Monoclinic Pb4Hg3SeTe6 from first principles

This crystal was built from Pb4Cd3SeTe6 (C2/m; itself made from PbTe by substitution) by replacing Cd by Hg.

Structure relaxed by r2SCAN in a DFT program. Relaxed separately: PBEsol and the machine-learned potential SevenNet-0.

Computing times, on virtual CPUs of a shared Intel Xeon server
Method | k-points | One run
r2SCAN | 6×6×2 | 2.2 min on 4 CPUs
PBEsol | 6×6×2 | 2.8 min on 2 CPUs
r2SCAN+rVV10 | 6×6×2 | 3.5 min on 2 CPUs
SevenNet-0 | n/a | under 1 s on 1 CPU
One run is the wall time to compute the 14-atom cell from scratch, at fixed geometry with those k-points, plus any analysis of its bands, orbitals and charges, which differs between methods.

A machine-learned potential finds that this structure, once disturbed, distorts and gains at least 10 meV per atom.

The crystal is monoclinic (C2/m). Its primitive cell in POSCAR format:
Pb4Hg3SeTe6
1.0
7.3688 -2.2393 0.0337
7.3688 2.2393 0.0337
-1.267 0 13.3953
Se Hg Te Pb
1 3 6 4
Direct
0.5 0.5 0.5
0.7259 0.7259 0.8701
0 0 0
0.2741 0.2741 0.1299
0.7855 0.7855 0.642
0.0786 0.0786 0.8123
0.3507 0.3507 0.9221
0.6493 0.6493 0.0779
0.9214 0.9214 0.1877
0.2145 0.2145 0.358
0.564 0.564 0.2849
0.8629 0.8629 0.4342
0.1371 0.1371 0.5658
0.436 0.436 0.7151

Hg has 6 Te at 2.87 to 3.27 Å.

At 0 K, r2SCAN finds no imaginary vibration at the zone centre, though SevenNet-0 finds it unstable, with imaginary vibration at the zone centre (down to 30i cm⁻¹).

Property | r2SCAN | PBEsol | SevenNet-0
Formation energy (eV/atom) | −0.311 | −0.235 | −0.278
Volume per atom (Å³) | 31.59 | 29.83 | 33.17
Bulk modulus (GPa) | n/a | 50 | n/a
Shear modulus (GPa) | n/a | 15 | n/a
Debye temperature from elasticity (K) | n/a | 139 | n/a
Highest TO phonon at Γ (cm⁻¹) | 126 | 122 | 125

It has no band gap in r2SCAN.